Relaxed structures: Sr3SnO

In Sr3SnO, every O atom was replaced by S or Se. Each began in the structure of Sr3SnO, and the atoms and the lattice relaxed within its symmetry.

Sr3SnO (Pm-3m), relaxed in GAM (VASP):
{"group": "Pm-3m", "cell": {"a": 5.252}, "sites": [["O", "1b", 0.5, 0.5, 0.5], ["Sn", "1a", 0, 0, 0], ["Sr", "3c", 0, 0.5, 0.5]]}

Sr3SnO (Pm-3m), relaxed in optB86b-vdW (VASP):
{"group": "Pm-3m", "cell": {"a": 5.12}, "sites": [["O", "1b", 0.5, 0.5, 0.5], ["Sn", "1a", 0, 0, 0], ["Sr", "3c", 0, 0.5, 0.5]]}

Sr3SnO (Pm-3m), relaxed in HSE12s (VASP):
{"group": "Pm-3m", "cell": {"a": 5.144}, "sites": [["O", "1b", 0.5, 0.5, 0.5], ["Sn", "1a", 0, 0, 0], ["Sr", "3c", 0, 0.5, 0.5]]}

Sr3SnS (Pm-3m), unstable to distortion according to a learned potential, relaxed in r2SCAN (our DFT code):
{"group": "Pm-3m", "cell": {"a": 5.642}, "sites": [["S", "1b", 0.5, 0.5, 0.5], ["Sn", "1a", 0, 0, 0], ["Sr", "3c", 0, 0.5, 0.5]]}

Sr3SnS (Pm-3m), unstable to distortion according to a learned potential, relaxed in PBEsol (our DFT code):
{"group": "Pm-3m", "cell": {"a": 5.577}, "sites": [["S", "1b", 0.5, 0.5, 0.5], ["Sn", "1a", 0, 0, 0], ["Sr", "3c", 0, 0.5, 0.5]]}

Sr3SnS (Pm-3m), unstable to distortion according to a learned potential, relaxed in GAM (VASP):
{"group": "Pm-3m", "cell": {"a": 5.742}, "sites": [["S", "1b", 0.5, 0.5, 0.5], ["Sn", "1a", 0, 0, 0], ["Sr", "3c", 0, 0.5, 0.5]]}

Sr3SnS (Pm-3m), unstable to distortion according to a learned potential, relaxed in optB86b-vdW (VASP):
{"group": "Pm-3m", "cell": {"a": 5.61}, "sites": [["S", "1b", 0.5, 0.5, 0.5], ["Sn", "1a", 0, 0, 0], ["Sr", "3c", 0, 0.5, 0.5]]}

Sr3SnS (Pm-3m), unstable to distortion according to a learned potential, relaxed in HSE06 (our DFT code):
{"group": "Pm-3m", "cell": {"a": 5.638}, "sites": [["S", "1b", 0.5, 0.5, 0.5], ["Sn", "1a", 0, 0, 0], ["Sr", "3c", 0, 0.5, 0.5]]}

Sr3SnS (Pm-3m), unstable to distortion according to a learned potential, relaxed in HSE12s (VASP):
{"group": "Pm-3m", "cell": {"a": 5.64}, "sites": [["S", "1b", 0.5, 0.5, 0.5], ["Sn", "1a", 0, 0, 0], ["Sr", "3c", 0, 0.5, 0.5]]}

Sr3SnS (Pm-3m), unstable to distortion according to a learned potential, relaxed in optB88-vdW (SIESTA):
{"group": "Pm-3m", "cell": {"a": 5.632}, "sites": [["S", "1b", 0.5, 0.5, 0.5], ["Sn", "1a", 0, 0, 0], ["Sr", "3c", 0, 0.5, 0.5]]}

Sr3SnSe (Pm-3m), unstable to distortion according to a learned potential, relaxed in r2SCAN (our DFT code):
{"group": "Pm-3m", "cell": {"a": 5.792}, "sites": [["Se", "1b", 0.5, 0.5, 0.5], ["Sn", "1a", 0, 0, 0], ["Sr", "3c", 0, 0.5, 0.5]]}

Sr3SnSe (Pm-3m), unstable to distortion according to a learned potential, relaxed in PBEsol (our DFT code):
{"group": "Pm-3m", "cell": {"a": 5.733}, "sites": [["Se", "1b", 0.5, 0.5, 0.5], ["Sn", "1a", 0, 0, 0], ["Sr", "3c", 0, 0.5, 0.5]]}

Sr3SnSe (Pm-3m), unstable to distortion according to a learned potential, relaxed in GAM (VASP):
{"group": "Pm-3m", "cell": {"a": 5.923}, "sites": [["Se", "1b", 0.5, 0.5, 0.5], ["Sn", "1a", 0, 0, 0], ["Sr", "3c", 0, 0.5, 0.5]]}

Sr3SnSe (Pm-3m), unstable to distortion according to a learned potential, relaxed in optB86b-vdW (VASP):
{"group": "Pm-3m", "cell": {"a": 5.769}, "sites": [["Se", "1b", 0.5, 0.5, 0.5], ["Sn", "1a", 0, 0, 0], ["Sr", "3c", 0, 0.5, 0.5]]}

Sr3SnSe (Pm-3m), unstable to distortion according to a learned potential, relaxed in HSE06 (our DFT code):
{"group": "Pm-3m", "cell": {"a": 5.792}, "sites": [["Se", "1b", 0.5, 0.5, 0.5], ["Sn", "1a", 0, 0, 0], ["Sr", "3c", 0, 0.5, 0.5]]}

Sr3SnSe (Pm-3m), unstable to distortion according to a learned potential, relaxed in HSE12s (VASP):
{"group": "Pm-3m", "cell": {"a": 5.793}, "sites": [["Se", "1b", 0.5, 0.5, 0.5], ["Sn", "1a", 0, 0, 0], ["Sr", "3c", 0, 0.5, 0.5]]}

Sr3SnSe (Pm-3m), unstable to distortion according to a learned potential, relaxed in optB88-vdW (SIESTA):
{"group": "Pm-3m", "cell": {"a": 5.78}, "sites": [["Se", "1b", 0.5, 0.5, 0.5], ["Sn", "1a", 0, 0, 0], ["Sr", "3c", 0, 0.5, 0.5]]}
